Computed properties of Ba3TaTi2O9 (P4/mmm)

The starting structure is that of BaTiO3 (Pm-3m), with 1/3 of the Ti replaced by Ta in one ordered arrangement.

Method
The DFT code relaxed the cell in PBE, with the DFT code's soft PAW datasets, plane waves to 420 eV, Gaussian smearing of 0.1 eV. A copy was also relaxed with the machine-learned potential SevenNet-l3i5 and r2SCAN.

Computing times, on virtual CPUs of a shared Intel Xeon (Granite Rapids) server
Method | k-points | One run
PBE | 8×8×3 | 26 s on 1 CPU
r2SCAN | 8×8×3 | 60 s on 1 CPU
SevenNet-l3i5 | n/a | 1.1 s on 1 CPU
One run is the wall time to compute the 15-atom cell from scratch, at fixed geometry with those k-points, plus any analysis of its bands, orbitals and charges, which differs between methods.

The density of states is a broadened average over interpolated bands, and can be 20% or more from the value at the Fermi level itself.

Structure
The crystal is tetragonal (P4/mmm). Its primitive cell in extended XYZ format, in Å:
15
Lattice="4.0542 0 0 0 4.0542 0 0 0 12.2446" pbc="T T T"
O 2.027 0 8.153
O 0 2.027 8.153
O 0 0 10.245
O 2.027 0 0
O 0 2.027 0
O 0 0 1.999
O 2.027 0 4.091
O 0 2.027 4.091
O 0 0 6.122
Ti 0 0 8.089
Ti 0 0 4.156
Ba 2.027 2.027 10.051
Ba 2.027 2.027 2.193
Ba 2.027 2.027 6.122
Ta 0 0 0

Stability
At 0 K, SevenNet-l3i5 finds no imaginary vibration in a supercell of 60 atoms.

Properties
Formation energy (eV/atom): PBE gives −3.055, SevenNet-l3i5 gives −3.046, r2SCAN gives −3.357
Volume per atom (Å³): PBE gives 13.42, SevenNet-l3i5 gives 13.60, r2SCAN gives 13.16
Bulk modulus (GPa): SevenNet-l3i5 gives 138
Density of states within 0.4 eV of E_F (states/eV per atom): PBE gives 0.20, r2SCAN gives 0.19

It has no band gap in PBE, and the states at the Fermi level are mainly Ti d.